Relaxed structures from a DFT study of Ca on Sn's site in SnO2 (P42/mnm)

They can include metastable forms and reference structures, such as a clean host or a free molecule. Learned potentials proposed many of the starting structures, and made any amorphous part.

A periodic cell (CaO96Sn47, charge +1, atomic moments summing to 0.9 μB), relaxed in r2SCAN:
144
Lattice="-9.5187 -9.5187 0 9.5187 -9.5187 0 0 -9.5187 9.6027" pbc="T T T"
O -1.438 -15.761 0.001
Sn 0.009 -14.309 0.009
Sn 4.69 -14.349 0.01
O 1.462 -12.86 0.002
O -1.44 -10.983 0.002
O 3.312 -10.997 0.003
Sn -4.723 -9.517 0.022
Sn 0.002 -9.513 0.009
Sn 4.772 -9.526 0.005
O -3.298 -8.055 0.005
O 1.456 -8.057 0.01
O -6.353 -6.375 0.023
O -1.464 -6.197 0.005
O 3.32 -6.198 0.007
Sn 0 -4.733 0.005
O 1.425 -3.216 0.028
O -1.548 -1.639 0.013
O -7.846 -8.937 0.771
Sn -2.404 -16.632 1.631
O 0.912 -15.306 1.602
O -3.835 -15.185 1.589
O -5.659 -13.359 1.606
O -0.9 -13.381 1.607
O 3.778 -13.425 1.606
Sn 7.075 -11.96 1.589
Sn -7.041 -11.893 1.58
Sn -2.352 -11.914 1.603
Sn 2.374 -11.911 1.599
O -3.808 -10.459 1.614
O 0.925 -10.454 1.594
O 5.671 -10.454 1.615
O -8.288 -10.062 1.599
O -0.925 -8.589 1.594
O 3.844 -8.586 1.591
Sn -2.369 -7.126 1.606
Sn 2.39 -7.128 1.588
O -3.891 -5.734 1.609
O 0.953 -5.648 1.596
O -0.958 -3.868 1.606
O -5.537 -8.522 1.665
O -0.97 -18.005 1.799
Sn 2.409 -16.707 1.756
O -8.11 -12.7 3.14
O -1.403 -20.511 3.159
O -3.364 -17.537 3.233
O -6.202 -15.72 3.179
O -1.502 -15.679 3.248
Sn -4.74 -14.272 3.206
Sn 0.009 -14.307 3.217
Sn 4.759 -14.278 3.215
O 1.457 -12.851 3.195
O -3.29 -12.82 3.207
O 6.207 -12.823 3.219
O -6.175 -10.961 3.201
O -1.445 -10.98 3.2
O 3.31 -10.992 3.192
Sn -4.691 -9.531 3.236
Sn -0.001 -9.517 3.182
Sn 4.751 -9.517 3.202
O -3.261 -8.068 3.216
O 1.456 -8.061 3.166
O -1.453 -6.189 3.197
Sn 0.009 -4.734 3.188
Sn -0.074 -18.935 3.282
O 1.447 -17.556 3.347
O 3.313 -15.728 3.274
Sn 2.38 -7.142 4.737
O -0.893 -22.837 4.786
Sn -2.348 -21.394 4.796
Sn 2.366 -21.386 4.792
O -3.802 -19.946 4.79
O 0.91 -19.929 4.805
O 3.846 -18.127 4.815
Sn -2.416 -16.637 4.827
Sn 7.154 -16.636 4.802
O -8.575 -15.176 4.781
O -3.846 -15.176 4.814
O 0.934 -15.206 4.831
O 5.678 -15.192 4.804
O -0.908 -13.352 4.811
O 3.831 -13.35 4.802
O -5.705 -13.331 4.779
Sn -2.353 -11.905 4.808
Sn 2.376 -11.905 4.794
O -3.81 -10.454 4.834
O 0.933 -10.444 4.765
O -0.91 -8.578 4.769
O 3.826 -8.605 4.803
O -0.973 -18.093 4.895
Sn 2.408 -16.648 4.885
O -6.189 -15.701 6.307
Sn 0.001 -23.789 6.391
O 1.454 -22.341 6.395
O -1.432 -20.494 6.412
O 3.302 -20.5 6.408
Sn -4.75 -19.053 6.397
Sn 0.008 -19.029 6.441
Sn 4.759 -19.034 6.42
O -3.343 -17.563 6.426
O 6.163 -17.535 6.378
O -1.481 -15.713 6.422
O 3.326 -15.717 6.447
O 8.004 -15.623 6.364
Sn 0.005 -14.28 6.414
Sn -4.767 -14.243 6.391
Sn 4.767 -14.244 6.402
O -3.318 -12.83 6.4
O 1.465 -12.831 6.398
O 6.233 -12.805 6.397
O -1.458 -10.994 6.421
O 3.344 -10.994 6.376
Sn 0.011 -9.526 6.365
O 1.499 -8.051 6.362
O 1.465 -17.58 6.452
O 8.58 -17.94 7.728
Sn -7.042 -16.598 7.86
O 0.976 -10.407 7.898
O 0.922 -24.808 8.008
O 3.754 -22.953 8.008
O -0.893 -22.884 8.012
Sn -2.36 -21.417 8.002
Sn 2.373 -21.421 8.007
O 0.927 -19.967 8.022
O 5.672 -19.978 8
O -3.815 -19.941 8.006
O -5.733 -18.139 8.028
O -0.93 -18.107 8.023
O 3.843 -18.106 8.024
Sn -2.382 -16.646 8.014
Sn 2.388 -16.646 8.033
Sn 7.118 -16.613 7.97
O -3.925 -15.262 8.004
O 0.942 -15.18 8.025
O 5.681 -15.173 8.005
O -0.94 -13.381 7.997
O 3.825 -13.329 8.006
Sn -2.425 -11.957 8.017
Sn 2.367 -11.857 7.987
Ca 9.185 -18.953 9.521
Sn -4.755 -23.774 9.593
O 6.111 -22.425 9.598
O -3.285 -22.341 9.601
O -6.136 -20.516 9.593
O 6.283 -17.625 9.595

A periodic cell (CaO48Sn23, charge +1, net moment 1 μB), relaxed in HSE06:
72
Lattice="9.5187 0 0 0 9.5187 0 0 0 9.6027" pbc="T T T"
O 3.172 3.167 0.003
O 1.421 6.259 0.009
O 1.763 0.372 0.863
O 3.881 0.98 1.606
Sn 7.13 2.399 1.607
O 0.915 3.779 1.572
O 5.625 3.789 1.579
O 3.812 5.544 1.584
O 8.58 5.643 1.589
Sn 2.503 7.036 1.557
Sn 7.09 7.085 1.573
O 5.665 8.591 1.604
O 1.27 8.941 1.613
O 8.594 1.044 1.738
Sn 2.436 2.44 1.736
O 1.416 6.28 3.118
O 3.315 8.052 3.147
O 8.106 8.064 3.135
O 6.183 1.492 3.216
O 7.999 3.367 3.22
Sn 4.804 4.765 3.21
Sn 9.495 4.765 3.189
O 6.221 6.231 3.195
Sn 4.786 9.517 3.207
Sn 9.397 0.145 3.279
O 1.44 1.517 3.251
O 3.334 3.332 3.26
O 3.821 5.723 4.75
O 0.905 8.656 4.743
O 3.807 0.896 4.784
Sn 2.379 2.386 4.806
Sn 7.09 2.423 4.815
O 0.922 3.859 4.781
O 5.666 3.886 4.806
O 8.62 5.728 4.773
Sn 2.348 7.168 4.759
Sn 7.184 7.178 4.78
O 5.709 8.606 4.787
O 8.548 0.98 4.867
O 3.338 3.367 6.313
Sn 0.011 0 6.409
O 1.494 1.494 6.4
O 6.113 1.514 6.381
O 7.975 3.422 6.369
Sn 4.745 4.848 6.371
Sn 9.504 4.77 6.376
O 1.46 6.204 6.358
O 6.209 6.238 6.373
O 3.331 8.029 6.354
O 8.06 8.053 6.403
Sn 4.746 9.512 6.385
O 8.569 1.097 7.762
Sn 2.487 2.484 7.85
O 0.986 8.633 7.908
O 3.766 0.913 8.029
Sn 7.11 2.418 7.955
O 0.927 3.783 8.011
O 5.581 3.797 7.973
O 3.742 5.623 8
O 8.606 5.662 7.98
Sn 7.102 7.096 7.984
Sn 2.341 7.178 7.964
O 5.663 8.604 7.976
Ca 9.184 0.051 9.487
O 6.255 1.431 9.585
O 8.041 3.311 9.584
Sn 4.739 4.708 9.568
Sn 9.496 4.766 9.585
O 6.134 6.147 9.577
O 7.945 7.895 9.594
O 3.379 7.987 9.586
Sn 4.79 9.511 9.594

A periodic cell (CaO48Sn23), relaxed in HSE06:
72
Lattice="9.5187 0 0 0 9.5187 0 0 0 9.6027" pbc="T T T"
Sn 4.794 0.005 0.01
O 3.176 3.156 0.01
O 1.435 6.27 0.016
O 1.63 0.621 0.736
O 3.994 0.989 1.643
Sn 7.119 2.41 1.619
O 0.935 3.762 1.581
O 5.619 3.808 1.579
O 3.798 5.613 1.586
O 8.589 5.624 1.592
Sn 7.095 7.062 1.577
Sn 2.472 7.152 1.56
O 5.689 8.568 1.604
O 1.228 8.992 1.573
Sn 2.411 2.304 1.711
O 8.514 1.018 1.767
O 1.419 6.307 3.113
O 8.116 8.034 3.139
Sn 9.434 0.109 3.234
O 6.189 1.509 3.241
O 3.312 3.304 3.222
O 8.012 3.379 3.224
Sn 0.011 4.755 3.181
Sn 4.763 4.761 3.199
O 6.215 6.213 3.204
O 3.353 8.048 3.179
Sn 4.818 9.514 3.216
O 1.434 1.5 3.3
O 0.908 8.636 4.747
O 3.83 0.894 4.8
O 8.56 0.954 4.839
Sn 2.4 2.386 4.803
Sn 7.115 2.418 4.811
O 0.942 3.864 4.788
O 5.656 3.877 4.797
O 3.805 5.698 4.76
O 8.636 5.714 4.774
Sn 2.357 7.17 4.764
Sn 7.195 7.159 4.779
O 5.735 8.604 4.799
O 3.343 3.35 6.333
Sn 0.004 -0.001 6.397
O 1.507 1.49 6.403
O 6.129 1.522 6.384
O 7.981 3.423 6.366
Sn 0.001 4.766 6.379
Sn 4.754 4.83 6.374
O 1.468 6.201 6.36
O 6.213 6.226 6.376
O 3.348 8.027 6.359
O 8.059 8.033 6.406
Sn 4.769 9.51 6.394
O 8.574 1.095 7.757
Sn 2.487 2.456 7.87
O 0.967 8.611 7.875
O 3.792 0.913 8.023
Sn 7.124 2.42 7.965
O 0.939 3.774 8.012
O 5.59 3.808 7.988
O 3.745 5.632 7.994
O 8.617 5.639 7.988
Sn 7.109 7.08 7.993
Sn 2.336 7.19 7.965
O 5.683 8.608 7.991
Ca 9.193 0.047 9.515
O 6.267 1.436 9.581
O 8.054 3.308 9.593
Sn 4.698 4.721 9.582
Sn 0.009 4.753 9.6
O 6.127 6.134 9.576
O 7.968 7.85 9.598
O 3.378 8.022 9.572

A periodic cell (CaO48Sn23, charge -1, net moment 1 μB), relaxed in HSE06:
72
Lattice="9.5187 0 0 0 9.5187 0 0 0 9.6027" pbc="T T T"
O 3.854 0.929 1.597
Sn 2.408 2.405 1.589
Sn 7.137 2.391 1.614
O 5.688 3.842 1.604
O 0.935 3.855 1.598
O 3.842 5.682 1.605
O 8.595 5.67 1.598
Sn 2.395 7.133 1.614
Sn 7.122 7.119 1.587
O 5.675 8.595 1.599
O 8.543 0.979 1.759
O 0.987 8.543 1.757
Sn 0.006 0.003 3.209
Sn 4.765 0.003 3.197
O 1.476 1.476 3.191
O 6.169 1.497 3.215
O 3.312 3.307 3.202
O 8.033 3.354 3.215
Sn 0.005 4.761 3.196
Sn 4.765 4.761 3.2
O 1.494 6.172 3.215
O 6.218 6.217 3.202
O 3.358 8.03 3.216
O 8.053 8.048 3.19
O 3.822 0.906 4.795
O 8.596 0.927 4.795
Sn 2.38 2.377 4.796
Sn 7.143 2.384 4.795
O 0.912 3.821 4.795
O 5.683 3.846 4.796
O 3.846 5.678 4.795
O 8.618 5.703 4.795
Sn 2.386 7.141 4.796
Sn 7.15 7.146 4.796
O 0.932 8.596 4.796
O 5.709 8.618 4.795
Sn 0.005 0.003 6.384
Sn 4.765 0.002 6.393
O 1.476 1.475 6.4
O 6.171 1.496 6.375
O 3.313 3.308 6.389
O 8.034 3.353 6.375
Sn 0.007 4.761 6.393
Sn 4.764 4.762 6.39
O 1.497 6.17 6.376
O 6.217 6.216 6.39
O 3.36 8.027 6.376
O 8.055 8.047 6.4
O 8.541 0.981 7.832
O 0.986 8.545 7.834
O 3.856 0.928 7.993
Sn 2.408 2.404 8.001
Sn 7.137 2.391 7.977
O 5.688 3.842 7.987
O 0.935 3.854 7.994
O 3.842 5.683 7.987
O 8.595 5.667 7.993
Sn 2.393 7.135 7.977
Sn 7.123 7.118 8.002
O 5.676 8.595 7.994
Ca 0.004 0.005 9.596
Sn 4.765 0.002 9.597
O 6.226 1.463 9.598
O 1.554 1.555 9.597
O 3.351 3.344 9.596
O 8.067 3.297 9.597
Sn 0.005 4.762 9.598
Sn 4.764 4.761 9.597
O 1.464 6.226 9.597
O 6.178 6.179 9.596
O 7.979 7.969 9.597
O 3.303 8.061 9.597

A periodic cell (CaO48Sn23, charge -2), relaxed in HSE06:
72
Lattice="9.5187 0 0 0 9.5187 0 0 0 9.6027" pbc="T T T"
O 3.853 0.925 1.606
Sn 2.39 2.389 1.587
Sn 7.149 2.37 1.621
O 5.688 3.833 1.609
O 0.928 3.854 1.606
O 3.832 5.686 1.609
O 8.592 5.664 1.606
Sn 2.371 7.149 1.621
Sn 7.131 7.13 1.586
O 5.668 8.594 1.606
O 8.536 0.98 1.764
O 0.984 8.538 1.764
Sn 0.001 0 3.189
Sn 4.76 0 3.202
O 1.478 1.478 3.204
O 6.156 1.5 3.227
O 3.308 3.305 3.201
O 8.022 3.362 3.227
Sn 0.001 4.759 3.203
Sn 4.76 4.759 3.199
O 1.498 6.157 3.227
O 6.213 6.214 3.2
O 3.364 8.02 3.227
O 8.043 8.04 3.204
O 3.818 0.904 4.8
O 8.597 0.921 4.8
Sn 2.377 2.376 4.8
Sn 7.144 2.376 4.8
O 0.906 3.818 4.8
O 5.676 3.845 4.8
O 3.845 5.674 4.8
O 8.614 5.7 4.8
Sn 2.377 7.143 4.8
Sn 7.144 7.143 4.8
O 0.924 8.597 4.8
O 5.703 8.615 4.8
Sn 0.001 0 6.41
Sn 4.761 0 6.397
O 1.478 1.479 6.395
O 6.156 1.499 6.373
O 3.308 3.305 6.399
O 8.022 3.362 6.373
Sn 0.001 4.759 6.397
Sn 4.76 4.76 6.4
O 1.499 6.157 6.373
O 6.213 6.214 6.399
O 3.364 8.02 6.373
O 8.043 8.04 6.395
O 8.536 0.981 7.835
O 0.984 8.538 7.836
O 3.853 0.925 7.994
Sn 2.39 2.389 8.013
Sn 7.149 2.371 7.979
O 5.688 3.833 7.99
O 0.928 3.854 7.994
O 3.832 5.686 7.99
O 8.592 5.664 7.993
Sn 2.371 7.149 7.979
Sn 7.131 7.13 8.013
O 5.668 8.594 7.994
Ca 0.001 0.001 9.601
Sn 4.76 0 9.601
O 6.21 1.467 9.601
O 1.557 1.558 9.601
O 3.349 3.346 9.601
O 8.055 3.307 9.601
Sn 0.001 4.76 9.601
Sn 4.76 4.76 9.601
O 1.466 6.211 9.601
O 6.171 6.173 9.601
O 7.967 7.959 9.601
O 3.31 8.052 9.601

A periodic cell (CaO48Sn23, charge -1, net moment 1 μB), relaxed in HSE06:
72
Lattice="9.5187 0 0 0 9.5187 0 0 0 9.6027" pbc="T T T"
O 1.573 1.529 0.013
O 6.219 1.463 0
O 8.057 3.3 0
O 1.455 6.232 0.017
O 7.991 7.946 0.013
O 3.289 8.064 0.017
O 3.855 0.925 1.604
Sn 2.406 2.404 1.583
Sn 7.144 2.376 1.619
O 5.696 3.824 1.61
O 0.936 3.856 1.605
O 3.888 5.631 1.605
O 8.594 5.664 1.605
Sn 2.486 7.034 1.596
Sn 7.116 7.114 1.583
O 5.664 8.584 1.605
O 8.543 0.976 1.77
O 0.992 8.529 1.796
Sn 4.765 0.007 3.198
O 1.479 1.436 3.185
O 6.168 1.498 3.229
O 3.309 3.295 3.204
O 8.023 3.351 3.229
Sn 4.783 4.736 3.212
Sn 9.513 4.754 3.198
O 1.473 6.203 3.184
O 6.224 6.212 3.204
O 3.318 8.046 3.184
O 8.084 8.04 3.185
Sn 9.426 0.094 3.288
O 3.815 0.893 4.794
Sn 2.382 2.369 4.801
Sn 7.114 2.406 4.814
O 0.915 3.818 4.785
O 5.665 3.856 4.814
O 3.832 5.687 4.774
O 8.626 5.704 4.794
Sn 7.151 7.137 4.801
Sn 2.365 7.155 4.789
O 0.905 8.615 4.789
O 5.703 8.606 4.785
O 8.56 0.959 4.864
O 1.475 1.474 6.393
O 6.144 1.504 6.377
O 3.302 3.311 6.396
O 8.016 3.375 6.377
Sn 0.009 4.753 6.394
Sn 4.733 4.787 6.397
O 1.493 6.168 6.364
O 6.207 6.219 6.396
O 3.352 8.026 6.364
O 8.047 8.044 6.393
Sn 0.003 9.517 6.428
Sn 4.767 9.511 6.394
O 8.523 0.995 7.822
O 0.978 8.543 7.858
O 3.851 0.914 7.992
Sn 2.394 2.381 8.009
Sn 7.137 2.383 7.976
O 5.683 3.838 7.97
O 0.935 3.852 8
O 3.825 5.694 8.004
O 8.605 5.668 7.992
Sn 7.139 7.125 8.009
Sn 2.368 7.152 7.974
O 5.668 8.585 7.999
Sn 4.765 0.006 9.599
Ca 9.458 0.062 9.558
O 3.352 3.34 9.593
Sn 4.791 4.729 9.581
Sn 9.513 4.755 9.599
O 6.179 6.169 9.593

A periodic cell (CaO48Sn23, charge +2, net moment 2 μB), relaxed in HSE06:
72
Lattice="9.5187 0 0 0 9.5187 0 0 0 9.6027" pbc="T T T"
Sn 4.747 0.02 0.012
O 6.272 1.433 0.029
O 1.639 1.618 0.022
O 8.122 3.205 0.029
O 3.393 3.387 0.019
Sn 0.006 4.738 0.012
Sn 4.826 4.761 0.002
O 6.227 6.217 0.035
O 1.418 6.299 0.009
O 3.195 8.124 0.013
O 8.786 0.333 1.622
O 3.892 0.952 1.624
Sn 2.44 2.434 1.623
Sn 7.039 2.473 1.59
O 0.973 3.906 1.619
O 5.678 3.891 1.634
O 3.88 5.685 1.599
O 8.582 5.687 1.591
Sn 2.463 7.05 1.597
O 5.678 8.568 1.591
O 0.379 8.75 1.616
Sn 7.125 7.123 1.683
O 8.108 3.239 3.142
O 1.448 1.44 3.209
O 6.286 1.424 3.158
O 3.303 3.31 3.235
Sn 0.007 4.765 3.204
Sn 4.727 4.777 3.224
O 6.189 6.202 3.231
O 1.409 6.313 3.175
O 3.211 8.12 3.163
Sn 4.769 9.518 3.206
O 8.045 8.032 3.3
Sn 0.029 9.496 3.423
O 3.823 0.909 4.793
O 8.545 0.975 4.801
Sn 2.358 2.35 4.82
Sn 7.111 2.429 4.781
O 0.926 3.829 4.797
O 5.672 3.847 4.768
O 3.823 5.694 4.805
O 8.598 5.66 4.798
Sn 2.388 7.144 4.82
Sn 7.122 7.111 4.824
O 5.657 8.582 4.806
O 0.93 8.59 4.909
O 6.148 1.518 6.349
Sn 4.764 0.016 6.402
Sn 9.395 0.077 6.361
O 3.31 3.302 6.389
O 8.031 3.349 6.373
Sn 4.767 4.718 6.379
Sn 0.001 4.753 6.402
O 1.504 6.162 6.402
O 6.189 6.178 6.381
O 3.332 8.044 6.422
O 8.058 8.018 6.429
O 1.457 1.434 6.468
O 1.014 8.452 7.691
O 8.433 0.941 7.809
O 3.882 0.946 8.008
Sn 7.112 2.389 7.962
Sn 2.458 2.459 8.029
O 0.948 3.883 8.01
O 5.722 3.853 7.999
O 3.92 5.661 8.004
O 8.592 5.689 8.033
Sn 2.487 7.018 7.989
Sn 7.058 7.062 7.967
O 5.678 8.582 8.032
Ca 0.167 0.182 9.331
O 8.052 8.005 9.562

A periodic cell (CaO48Sn23, net moment 2 μB), relaxed in HSE06:
72
Lattice="9.5187 0 0 0 9.5187 0 0 0 9.6027" pbc="T T T"
O 6.244 1.45 0.018
O 8.07 3.276 0.018
O 3.857 0.925 1.605
Sn 2.409 2.397 1.585
Sn 7.031 2.489 1.603
O 0.938 3.856 1.6
O 5.633 3.887 1.627
O 3.815 5.704 1.599
O 8.594 5.662 1.605
Sn 2.371 7.149 1.625
Sn 7.123 7.111 1.585
O 5.663 8.582 1.6
O 0.973 8.547 1.74
O 8.519 1 1.813
O 1.438 1.474 3.185
O 6.189 1.477 3.182
O 3.293 3.311 3.206
O 8.043 3.331 3.182
Sn 0.014 4.761 3.201
Sn 4.713 4.807 3.217
O 1.486 6.187 3.239
O 6.208 6.227 3.206
O 3.333 8.033 3.239
O 8.046 8.081 3.185
Sn 4.759 9.505 3.201
Sn 0.099 9.421 3.263
O 8.585 0.935 4.725
O 3.819 0.907 4.792
Sn 2.374 2.373 4.8
Sn 7.131 2.389 4.773
O 0.908 3.819 4.808
O 5.679 3.84 4.764
O 3.841 5.678 4.836
O 8.613 5.7 4.792
Sn 2.39 7.13 4.827
Sn 7.147 7.146 4.8
O 5.701 8.612 4.808
O 0.936 8.584 4.874
Sn 9.422 0.098 6.337
Sn 4.761 0.014 6.398
O 1.474 1.438 6.415
O 6.188 1.486 6.361
O 3.312 3.292 6.394
O 8.034 3.332 6.361
Sn 4.808 4.712 6.383
Sn 9.506 4.758 6.398
O 1.478 6.188 6.418
O 6.228 6.207 6.394
O 3.332 8.042 6.418
O 8.082 8.045 6.415
O 1.002 8.518 7.786
O 8.548 0.972 7.859
O 3.857 0.937 8
Sn 2.397 2.408 8.015
Sn 7.15 2.37 7.975
O 5.705 3.815 8
O 0.926 3.857 7.994
O 3.888 5.631 7.973
O 8.583 5.663 8
Sn 2.49 7.03 7.996
Sn 7.112 7.122 8.015
O 5.663 8.594 7.994
Ca 0.001 0 9.601
Sn 4.76 0 9.601
O 1.546 1.546 9.601
O 3.349 3.348 9.601
Sn 0.001 4.759 9.601
Sn 4.76 4.759 9.601
O 1.45 6.243 9.581
O 6.172 6.171 9.601
O 7.974 7.973 9.601
O 3.277 8.069 9.581

A periodic cell (CaO48Sn23, charge +2, net moment 2 μB), relaxed in DD-RSH-CAM:
72
Lattice="9.5187 0 0 0 9.5187 0 0 0 9.6027" pbc="T T T"
Sn 4.76 -0.001 0.005
O 6.277 1.425 0.029
O 1.564 1.563 0.012
O 8.096 3.24 0.029
O 3.326 3.324 0.016
Sn 0.001 4.759 0.005
O 6.197 6.196 0.017
O 1.427 6.275 0.028
O 7.961 7.956 0.01
O 3.243 8.093 0.028
O 3.844 0.945 1.594
Sn 7.031 2.488 1.586
O 0.947 3.843 1.595
O 5.643 3.877 1.604
O 3.877 5.642 1.603
O 8.575 5.675 1.594
Sn 2.489 7.029 1.585
O 5.676 8.574 1.595
O 8.965 0.534 1.667
Sn 2.455 2.455 1.695
Sn 7.069 7.068 1.696
O 0.544 8.962 1.67
Sn 4.76 -0.001 3.201
O 6.276 1.433 3.153
O 1.476 1.476 3.245
O 8.087 3.243 3.153
Sn 0.001 4.759 3.201
Sn 4.761 4.76 3.23
O 1.434 6.276 3.153
O 8.044 8.042 3.249
O 3.243 8.086 3.152
O 3.327 3.325 3.253
O 6.194 6.193 3.252
Sn 0.002 0 3.476
O 3.842 0.916 4.785
Sn 2.372 2.37 4.819
Sn 7.121 2.398 4.803
O 0.918 3.841 4.786
O 5.683 3.838 4.782
O 3.84 5.681 4.782
O 8.602 5.675 4.786
Sn 2.4 7.12 4.803
Sn 7.148 7.146 4.82
O 5.677 8.601 4.786
O 8.571 0.949 4.891
O 0.951 8.57 4.891
Sn 0 -0.001 6.438
Sn 4.76 -0.001 6.392
O 1.496 1.496 6.433
O 6.138 1.511 6.371
O 3.336 3.334 6.358
O 8.009 3.38 6.371
Sn 0.001 4.758 6.392
Sn 4.761 4.759 6.382
O 1.513 6.135 6.37
O 6.185 6.184 6.359
O 3.383 8.006 6.371
O 8.024 8.023 6.432
O 8.502 1.014 7.778
O 1.018 8.5 7.774
Sn 2.483 2.481 7.941
Sn 7.039 7.037 7.942
O 3.839 0.932 8.028
Sn 7.126 2.393 7.958
O 0.933 3.836 8.028
O 5.679 3.841 8.002
O 3.843 5.677 8.001
O 8.588 5.679 8.028
Sn 2.396 7.123 7.958
O 5.683 8.587 8.028
Ca 0.008 9.517 9.315
Sn 4.762 4.76 9.577

A periodic cell (CaO48Sn23, charge +1, net moment 1 μB), relaxed in DD-RSH-CAM:
72
Lattice="9.5187 0 0 0 9.5187 0 0 0 9.6027" pbc="T T T"
O 3.17 3.161 0.001
O 1.435 6.252 0.01
O 1.721 0.337 0.898
O 3.875 0.979 1.607
Sn 7.129 2.399 1.61
O 0.925 3.784 1.574
O 5.629 3.796 1.58
O 3.83 5.547 1.582
O 8.589 5.642 1.587
Sn 2.514 7.025 1.56
Sn 7.089 7.085 1.575
O 5.66 8.593 1.6
O 1.243 8.917 1.636
Sn 2.453 2.453 1.746
O 8.579 1.03 1.751
O 1.432 6.273 3.121
O 3.318 8.044 3.147
O 8.095 8.066 3.143
Sn 4.783 0.002 3.202
O 1.446 1.522 3.244
O 6.183 1.496 3.217
O 8.006 3.362 3.216
Sn 4.807 4.766 3.212
Sn 9.497 4.767 3.187
O 6.224 6.232 3.192
Sn 9.391 0.149 3.29
O 3.337 3.336 3.267
O 0.9 8.66 4.744
O 3.811 0.898 4.78
Sn 2.377 2.387 4.803
Sn 7.091 2.426 4.812
O 0.919 3.861 4.778
O 5.672 3.894 4.805
O 3.83 5.723 4.752
O 8.617 5.723 4.772
Sn 2.354 7.171 4.759
Sn 7.179 7.178 4.78
O 5.703 8.609 4.784
O 8.551 0.984 4.87
O 3.342 3.369 6.304
Sn 0.009 0.003 6.407
O 1.5 1.505 6.401
O 6.117 1.518 6.377
O 7.982 3.414 6.367
Sn 4.75 4.846 6.369
Sn 9.507 4.774 6.372
O 1.464 6.209 6.354
O 6.211 6.239 6.375
O 3.325 8.035 6.355
O 8.053 8.049 6.401
Sn 4.745 9.517 6.381
O 8.554 1.085 7.754
Sn 2.499 2.498 7.838
O 0.976 8.624 7.895
O 3.774 0.923 8.026
Sn 7.111 2.417 7.952
O 0.936 3.793 8.007
O 5.588 3.804 7.973
O 3.757 5.628 7.998
O 8.608 5.655 7.979
Sn 7.097 7.093 7.984
Sn 2.341 7.18 7.962
O 5.654 8.607 7.974
Ca 9.156 0.038 9.483
O 6.253 1.438 9.585
O 8.048 3.302 9.585
Sn 4.747 4.711 9.567
Sn 9.502 4.763 9.586
O 6.138 6.144 9.579
O 7.923 7.884 9.592
O 3.363 7.997 9.591
Sn 4.787 9.515 9.594

A periodic cell (CaO48Sn23), relaxed in DD-RSH-CAM:
72
Lattice="9.5187 0 0 0 9.5187 0 0 0 9.6027" pbc="T T T"
Sn 4.797 0.005 0.007
O 3.17 3.147 0.013
O 1.443 6.269 0.015
O 1.607 0.618 0.786
O 3.983 0.979 1.64
Sn 7.12 2.409 1.619
O 0.934 3.765 1.578
O 5.622 3.811 1.581
O 3.814 5.62 1.584
O 8.598 5.631 1.593
Sn 2.477 7.149 1.562
Sn 7.09 7.065 1.576
O 5.68 8.569 1.605
O 1.228 9 1.605
Sn 2.411 2.302 1.721
O 8.504 1.009 1.772
O 1.434 6.298 3.116
O 8.103 8.036 3.142
Sn 4.814 0 3.215
Sn 9.437 0.11 3.236
O 6.19 1.51 3.24
O 3.313 3.304 3.224
O 8.016 3.373 3.221
Sn 0.011 4.753 3.181
Sn 4.764 4.759 3.2
O 6.22 6.211 3.199
O 3.35 8.047 3.181
O 1.435 1.507 3.309
O 0.903 8.636 4.746
O 3.835 0.9 4.8
O 8.565 0.957 4.837
Sn 2.398 2.39 4.806
Sn 7.114 2.42 4.808
O 0.938 3.867 4.789
O 5.663 3.884 4.797
O 3.818 5.704 4.76
O 8.63 5.709 4.772
Sn 2.359 7.17 4.764
Sn 7.189 7.161 4.776
O 5.723 8.601 4.795
O 3.347 3.358 6.327
Sn 0.001 0 6.392
O 1.508 1.501 6.405
O 6.136 1.52 6.378
O 7.994 3.407 6.367
Sn 0.001 4.769 6.377
Sn 4.758 4.83 6.372
O 1.474 6.199 6.356
O 6.217 6.224 6.376
O 3.341 8.031 6.358
O 8.05 8.03 6.4
Sn 4.766 9.513 6.391
O 8.555 1.068 7.757
Sn 2.496 2.47 7.862
O 0.966 8.594 7.851
O 3.804 0.924 8.018
Sn 7.124 2.413 7.96
O 0.946 3.79 8.011
O 5.593 3.808 7.986
O 3.758 5.629 7.995
O 8.616 5.639 7.985
Sn 7.104 7.084 7.99
Sn 2.343 7.181 7.962
O 5.667 8.606 7.986
Ca 9.212 0.027 9.517
O 6.257 1.448 9.582
O 8.056 3.302 9.589
Sn 4.713 4.72 9.582
Sn 0.009 4.754 9.599
O 6.132 6.129 9.575
O 7.943 7.857 9.595
O 3.36 8.037 9.573
